Relaxed structures: ZrMoTe4

In ZrMoTe4, every Te atom was replaced by S or Se. Each began in the structure of ZrMoTe4, and the atoms and the lattice relaxed within its symmetry.

ZrMoTe4 (P2/m), unstable to distortion according to a learned potential, relaxed in rVV10:
{"group": "P2/m", "cell": {"a": 6.566, "b": 3.799, "c": 6.81, "beta": 90.4}, "sites": [["Mo", "1a", 0, 0, 0], ["Te", "2m", 0.3234, 0, 0.7253], ["Te", "2n", 0.1571, 0.5, 0.2638], ["Zr", "1e", 0.5, 0.5, 0]]}

ZrMoS4 (P2/m), spin-polarized, unstable to distortion according to a learned potential, relaxed in rVV10:
{"group": "P2/m", "cell": {"a": 5.825, "b": 3.475, "c": 6.052, "beta": 90.19}, "sites": [["Mo", "1a", 0, 0, 0], ["S", "2m", 0.2645, 0, 0.3231], ["S", "2n", 0.2579, 0.5, 0.8468], ["Zr", "1f", 0, 0.5, 0.5]]}

ZrMoSe4 (P2/m), spin-polarized, unstable to distortion according to a learned potential, relaxed in rVV10:
{"group": "P2/m", "cell": {"a": 6.217, "b": 3.592, "c": 6.227, "beta": 90.02}, "sites": [["Mo", "1a", 0, 0, 0], ["Se", "2m", 0.2709, 0, 0.6758], ["Se", "2n", 0.2633, 0.5, 0.1553], ["Zr", "1f", 0, 0.5, 0.5]]}
